Relaxed structures: La8Ga6AlTl

In La8Ga6AlTl, every Ga atom was replaced by Zn or In. Each began in the structure of La8Ga6AlTl, and the atoms and the lattice relaxed within its symmetry.

La8Ga6AlTl (Fmm2), relaxed in PBEsol (VASP):
{"group": "Fmm2", "cell": {"a": 8.459, "b": 9.038, "c": 22.938}, "sites": [["Al", "4a", 0, 0, 0.041], ["Ga", "8b", 0.25, 0.25, 0.3547], ["Ga", "8c", 0, 0.2491, 0.7887], ["Ga", "8d", 0.2411, 0, 0.1096], ["La", "4a", 0, 0, 0.3887], ["La", "4a", 0, 0, 0.8923], ["La", "8b", 0.25, 0.25, 0.4978], ["La", "8c", 0, 0.2463, 0.6468], ["La", "8d", 0.25, 0, 0.2513], ["Tl", "4a", 0, 0, 0.5358]]}
